Relaxed structures: In3Ga5P2Sb6

In In3Ga5P2Sb6, one P atom in 4 (next to 2 Ga and 2 In) was replaced by S, As or Se. All runs used one cell of 32 atoms, in which the atoms and the lattice relaxed.

S substituting for P (next to 2 Ga and 2 In) in In3Ga5P2Sb6 (Pmm2), 1 in 4, relaxed in r2SCAN:
32
Lattice="-4.378 4.3408 0 -4.378 -4.3408 0 4.378 0 24.3766" pbc="T T T"
Sb -6.567 0 1.053
Sb -2.189 0 1.053
Ga -2.19 -2.17 2.579
Ga -2.188 2.17 2.579
Sb -4.378 -2.17 4.094
Sb -4.378 2.17 4.094
In -4.378 0 5.85
In 0 0 5.85
Sb -6.567 0 7.584
Sb -2.189 0 7.584
In -2.187 -2.17 9.327
In -2.191 2.17 9.327
Sb -4.378 -2.17 11.073
Sb -4.378 2.17 11.078
Ga -4.378 0 12.601
Ga 0 0 12.601
Sb -2.189 0 14.126
Sb 2.189 0 14.126
Ga -2.118 -2.17 15.64
Ga -2.26 2.17 15.64
P 0 -2.17 16.818
S 0 2.17 16.828
In 0 -0.051 18.297
In -4.378 0.051 18.297
Sb -2.189 0 19.995
Sb 2.189 0 19.995
Ga -2.182 -2.17 21.528
Ga -2.196 2.17 21.528
P 0 -2.17 22.711
P 0 2.17 22.7
Ga -4.378 -0.002 23.923
Ga 0 0.002 23.923

S substituting for P (next to 2 Ga and 2 In) in In3Ga5P2Sb6 (Pmm2), 1 in 4, relaxed in PBEsol:
32
Lattice="-4.3602 4.3266 0 -4.3602 -4.3266 0 4.3602 0 24.2162" pbc="T T T"
Sb -6.54 0 1.035
Sb -2.18 0 1.035
Ga -2.182 -2.163 2.555
Ga -2.178 2.163 2.555
Sb -4.36 -2.163 4.066
Sb -4.36 2.163 4.062
In -4.36 0.002 5.808
In 0 -0.002 5.808
Sb -6.54 0 7.534
Sb -2.18 0 7.534
In -2.182 -2.163 9.267
In -2.179 2.163 9.267
Sb -4.36 -2.163 11.007
Sb -4.36 2.163 11.003
Ga -4.36 0.004 12.524
Ga 0 -0.004 12.524
Sb -2.18 0 14.041
Sb 2.18 0 14.041
Ga -2.119 -2.163 15.549
Ga -2.241 2.163 15.549
P 0 -2.163 16.709
S 0 2.163 16.72
In -4.36 0.05 18.177
In 0 -0.05 18.177
Sb -2.18 0 19.868
Sb 2.18 0 19.868
Ga -2.171 -2.163 21.392
Ga -2.189 2.163 21.392
P 0 2.163 22.546
P 0 -2.163 22.561
Ga -4.36 -0.003 23.751
Ga 0 0.003 23.751

As substituting for P (next to 2 Ga and 2 In) in In3Ga5P2Sb6 (Pmm2), 1 in 4, relaxed in r2SCAN:
32
Lattice="-4.3265 4.3367 0 -4.3265 -4.3367 0 4.3265 0 24.6684" pbc="T T T"
Sb -6.49 0 1.117
Sb -2.163 0 1.117
Ga -2.159 -2.168 2.643
Ga -2.167 2.168 2.643
Sb -4.327 -2.168 4.165
Sb -4.327 2.168 4.176
In -4.327 -0.006 5.925
In 0 0.006 5.925
Sb -6.49 0 7.674
Sb -2.163 0 7.674
In -2.15 -2.168 9.416
In -2.176 2.168 9.416
Sb -4.327 -2.168 11.158
Sb -4.327 2.168 11.195
Ga -4.327 -0.018 12.699
Ga 0 0.018 12.699
Sb -2.163 0 14.232
Sb 2.163 0 14.232
Ga -2.106 -2.168 15.757
Ga -2.22 2.168 15.757
P 0 -2.168 17.033
As 0 2.168 17.03
In -4.327 0.042 18.516
In 0 -0.042 18.516
Sb -2.163 0 20.269
Sb 2.163 0 20.269
Ga -2.177 -2.168 21.778
Ga -2.15 2.168 21.778
P 0 -2.168 23.013
P 0 2.168 23.032
Ga -4.327 0.006 24.257
Ga 0 -0.006 24.257

As substituting for P (next to 2 Ga and 2 In) in In3Ga5P2Sb6 (Pmm2), 1 in 4, relaxed in PBEsol:
32
Lattice="-4.3102 4.3209 0 -4.3102 -4.3209 0 4.3102 0 24.5462" pbc="T T T"
Sb -6.465 0 1.104
Sb -2.155 0 1.104
Ga -2.149 -2.16 2.624
Ga -2.161 2.16 2.624
Sb -4.31 -2.16 4.14
Sb -4.31 2.16 4.156
In -4.31 -0.007 5.892
In 0 0.007 5.892
Sb -6.465 0 7.634
Sb -2.155 0 7.634
In -2.139 -2.16 9.368
In -2.171 2.16 9.368
Sb -4.31 -2.16 11.099
Sb -4.31 2.16 11.144
Ga -4.31 -0.022 12.639
Ga 0 0.022 12.639
Sb -2.155 0 14.167
Sb 2.155 0 14.167
Ga -2.096 -2.16 15.69
Ga -2.215 2.16 15.69
As 0 2.16 16.949
P 0 -2.16 16.956
In -4.31 0.043 18.427
In 0 -0.043 18.427
Sb -2.155 0 20.171
Sb 2.155 0 20.171
Ga -2.169 -2.16 21.675
Ga -2.141 2.16 21.675
P 0 -2.16 22.894
P 0 2.16 22.917
Ga -4.31 0.007 24.125
Ga 0 -0.007 24.125

Se substituting for P (next to 2 Ga and 2 In) in In3Ga5P2Sb6 (Pmm2), 1 in 4, relaxed in r2SCAN:
32
Lattice="-4.3888 4.3507 0 -4.3888 -4.3507 0 4.3888 0 24.4525" pbc="T T T"
Sb -6.583 0 1.072
Sb -2.194 0 1.072
Ga -2.191 -2.175 2.594
Ga -2.198 2.175 2.594
Sb -4.389 -2.175 4.101
Sb -4.389 2.175 4.111
In -4.389 -0.006 5.857
In 0 0.006 5.857
Sb -6.583 0 7.59
Sb -2.194 0 7.59
In -2.179 -2.175 9.327
In -2.209 2.175 9.327
Sb -4.389 -2.175 11.053
Sb -4.389 2.175 11.095
Ga -4.389 -0.021 12.593
Ga 0 0.021 12.593
Sb -2.194 0 14.118
Sb 2.194 0 14.118
Ga -2.056 -2.175 15.625
Ga -2.333 2.175 15.625
P 0 -2.175 16.883
Se 0 2.175 16.868
In 0 -0.1 18.424
In -4.389 0.1 18.424
Sb -2.194 0 20.113
Sb 2.194 0 20.113
Ga -2.202 -2.175 21.65
Ga -2.187 2.175 21.65
P 0 -2.175 22.802
P 0 2.175 22.814
Ga -4.389 0.004 24.02
Ga 0 -0.004 24.02

Se substituting for P (next to 2 Ga and 2 In) in In3Ga5P2Sb6 (Pmm2), 1 in 4, relaxed in PBEsol:
32
Lattice="-4.3711 4.3349 0 -4.3711 -4.3349 0 4.3711 0 24.3018" pbc="T T T"
Sb -6.557 0 1.056
Sb -2.186 0 1.056
Ga -2.181 -2.167 2.572
Ga -2.19 2.167 2.572
Sb -4.371 -2.167 4.071
Sb -4.371 2.167 4.084
In -4.371 -0.007 5.818
In 0 0.007 5.818
Sb -6.557 0 7.541
Sb -2.186 0 7.541
In -2.169 -2.167 9.27
In -2.202 2.167 9.27
Sb -4.371 -2.167 10.982
Sb -4.371 2.167 11.028
Ga -4.371 -0.021 12.519
Ga 0 0.021 12.519
Sb -2.186 0 14.036
Sb 2.186 0 14.036
Ga -2.051 -2.167 15.538
Ga -2.32 2.167 15.538
P 0 -2.167 16.786
Se 0 2.167 16.764
In 0 -0.096 18.311
In -4.371 0.096 18.311
Sb -2.186 0 19.995
Sb 2.186 0 19.995
Ga -2.192 -2.167 21.522
Ga -2.179 2.167 21.522
P 0 -2.167 22.661
P 0 2.167 22.674
Ga -4.371 0.004 23.861
Ga 0 -0.004 23.861
